Relaxed structures: ZrTiN2

One point defect at a time was put into ZrTiN2: N vacancy (site 4 of 6); Zr-on-Ti antisite (site 3 of 3). The perfect cell has 48 atoms. Its lattice was held, and the atoms relaxed.

ZrTiN2 (P4mm), relaxed in r2SCAN:
{"group": "P4mm", "cell": {"a": 3.14, "c": 13.305}, "sites": [["N", "1a", 0, 0, 0.1626], ["N", "1a", 0, 0, 0.5052], ["N", "1a", 0, 0, 0.83], ["N", "1b", 0.5, 0.5, 0.3325], ["N", "1b", 0.5, 0.5, 0.6736], ["N", "1b", 0.5, 0.5, 0.9959], ["Ti", "1a", 0, 0, 0.6757], ["Ti", "1b", 0.5, 0.5, 0.1648], ["Ti", "1b", 0.5, 0.5, 0.8258], ["Zr", "1a", 0, 0, 0.3264], ["Zr", "1a", 0, 0, 0.9972], ["Zr", "1b", 0.5, 0.5, 0.5101]]}

ZrTiN2 (P4mm), relaxed in PBEsol:
{"group": "P4mm", "cell": {"a": 3.118, "c": 13.191}, "sites": [["N", "1a", 0, 0, 0.3311], ["N", "1a", 0, 0, 0.6738], ["N", "1a", 0, 0, 0.9965], ["N", "1b", 0.5, 0.5, 0.1632], ["N", "1b", 0.5, 0.5, 0.506], ["N", "1b", 0.5, 0.5, 0.8294], ["Ti", "1a", 0, 0, 0.1645], ["Ti", "1a", 0, 0, 0.8271], ["Ti", "1b", 0.5, 0.5, 0.6747], ["Zr", "1a", 0, 0, 0.5087], ["Zr", "1b", 0.5, 0.5, 0.328], ["Zr", "1b", 0.5, 0.5, 0.997]]}

A neutral N vacancy (site 4 of 6) in ZrTiN2 (P4mm), 48-atom cell, relaxed in r2SCAN:
{"group": "I4mm", "cell": {"a": 6.279, "c": 26.61}, "sites": [["N", "2a", 0, 0, 0.0852], ["N", "2a", 0, 0, 0.2521], ["N", "2a", 0, 0, 0.4121], ["N", "2a", 0, 0, 0.7524], ["N", "2a", 0, 0, 0.9129], ["N", "4b", 0, 0.5, 0.084], ["N", "4b", 0, 0.5, 0.2518], ["N", "4b", 0, 0.5, 0.4134], ["N", "8c", 0.2495, 0.2495, 0.1686], ["N", "8c", 0.2496, 0.2496, 0.9965], ["N", "8c", 0.2498, 0.2498, 0.3353], ["Ti", "2a", 0, 0, 0.1678], ["Ti", "2a", 0, 0, 0.3365], ["Ti", "2a", 0, 0, 0.6716], ["Ti", "2a", 0, 0, 0.8359], ["Ti", "4b", 0, 0.5, 0.1672], ["Ti", "4b", 0, 0.5, 0.337], ["Ti", "8c", 0.2496, 0.2496, 0.9125], ["Zr", "2a", 0, 0, 0.4929], ["Zr", "2a", 0, 0, 0.996], ["Zr", "4b", 0, 0.5, 0.4959], ["Zr", "8c", 0.2484, 0.2484, 0.0862], ["Zr", "8c", 0.2499, 0.2499, 0.7513]]}

A neutral N vacancy (site 4 of 6) in ZrTiN2 (P4mm), 48-atom cell, relaxed in PBEsol:
{"group": "I4mm", "cell": {"a": 6.235, "c": 26.382}, "sites": [["N", "2a", 0, 0, 0.0854], ["N", "2a", 0, 0, 0.2519], ["N", "2a", 0, 0, 0.4121], ["N", "2a", 0, 0, 0.7523], ["N", "2a", 0, 0, 0.9128], ["N", "4b", 0, 0.5, 0.0845], ["N", "4b", 0, 0.5, 0.2516], ["N", "4b", 0, 0.5, 0.4133], ["N", "8c", 0.2497, 0.2497, 0.6682], ["N", "8c", 0.2497, 0.2497, 0.3355], ["N", "8c", 0.25, 0.25, 0.9964], ["Ti", "2a", 0, 0, 0.1679], ["Ti", "2a", 0, 0, 0.3361], ["Ti", "2a", 0, 0, 0.6725], ["Ti", "2a", 0, 0, 0.8352], ["Ti", "4b", 0, 0.5, 0.1673], ["Ti", "4b", 0, 0.5, 0.3364], ["Ti", "8c", 0.2496, 0.2496, 0.9129], ["Zr", "2a", 0, 0, 0.493], ["Zr", "2a", 0, 0, 0.9964], ["Zr", "4b", 0, 0.5, 0.4964], ["Zr", "8c", 0.2474, 0.2474, 0.0857], ["Zr", "8c", 0.25, 0.25, 0.7514]]}

A neutral Zr-on-Ti antisite (site 3 of 3) in ZrTiN2 (P4mm), 48-atom cell, relaxed in r2SCAN:
{"group": "I4mm", "cell": {"a": 6.279, "c": 26.61}, "sites": [["N", "2a", 0, 0, 0.0836], ["N", "2a", 0, 0, 0.2523], ["N", "2a", 0, 0, 0.4132], ["N", "2a", 0, 0, 0.5817], ["N", "2a", 0, 0, 0.754], ["N", "2a", 0, 0, 0.9133], ["N", "4b", 0, 0.5, 0.0833], ["N", "4b", 0, 0.5, 0.2523], ["N", "4b", 0, 0.5, 0.4133], ["N", "8c", 0.2443, 0.2443, 0.1688], ["N", "8c", 0.2499, 0.2499, 0.3354], ["N", "8c", 0.2499, 0.2499, 0.997], ["Ti", "2a", 0, 0, 0.1675], ["Ti", "2a", 0, 0, 0.3373], ["Ti", "2a", 0, 0, 0.8371], ["Ti", "4b", 0, 0.5, 0.1673], ["Ti", "4b", 0, 0.5, 0.3373], ["Ti", "8c", 0.2498, 0.2498, 0.4122], ["Zr", "2a", 0, 0, 0.495], ["Zr", "2a", 0, 0, 0.6678], ["Zr", "2a", 0, 0, 0.9948], ["Zr", "4b", 0, 0.5, 0.4949], ["Zr", "8c", 0.2487, 0.2487, 0.2524], ["Zr", "8c", 0.2489, 0.2489, 0.0857]]}

A neutral Zr-on-Ti antisite (site 3 of 3) in ZrTiN2 (P4mm), 48-atom cell, relaxed in PBEsol:
{"group": "I4mm", "cell": {"a": 6.235, "c": 26.382}, "sites": [["N", "2a", 0, 0, 0.0844], ["N", "2a", 0, 0, 0.252], ["N", "2a", 0, 0, 0.413], ["N", "2a", 0, 0, 0.5822], ["N", "2a", 0, 0, 0.754], ["N", "2a", 0, 0, 0.9133], ["N", "4b", 0, 0.5, 0.0841], ["N", "4b", 0, 0.5, 0.252], ["N", "4b", 0, 0.5, 0.4132], ["N", "8c", 0.244, 0.244, 0.1684], ["N", "8c", 0.2499, 0.2499, 0.3357], ["N", "8c", 0.2499, 0.2499, 0.9966], ["Ti", "2a", 0, 0, 0.1677], ["Ti", "2a", 0, 0, 0.3366], ["Ti", "2a", 0, 0, 0.8364], ["Ti", "4b", 0, 0.5, 0.1676], ["Ti", "4b", 0, 0.5, 0.3366], ["Ti", "8c", 0.25, 0.25, 0.4127], ["Zr", "2a", 0, 0, 0.4955], ["Zr", "2a", 0, 0, 0.668], ["Zr", "2a", 0, 0, 0.9956], ["Zr", "4b", 0, 0.5, 0.4955], ["Zr", "8c", 0.2488, 0.2488, 0.2524], ["Zr", "8c", 0.2489, 0.2489, 0.085]]}
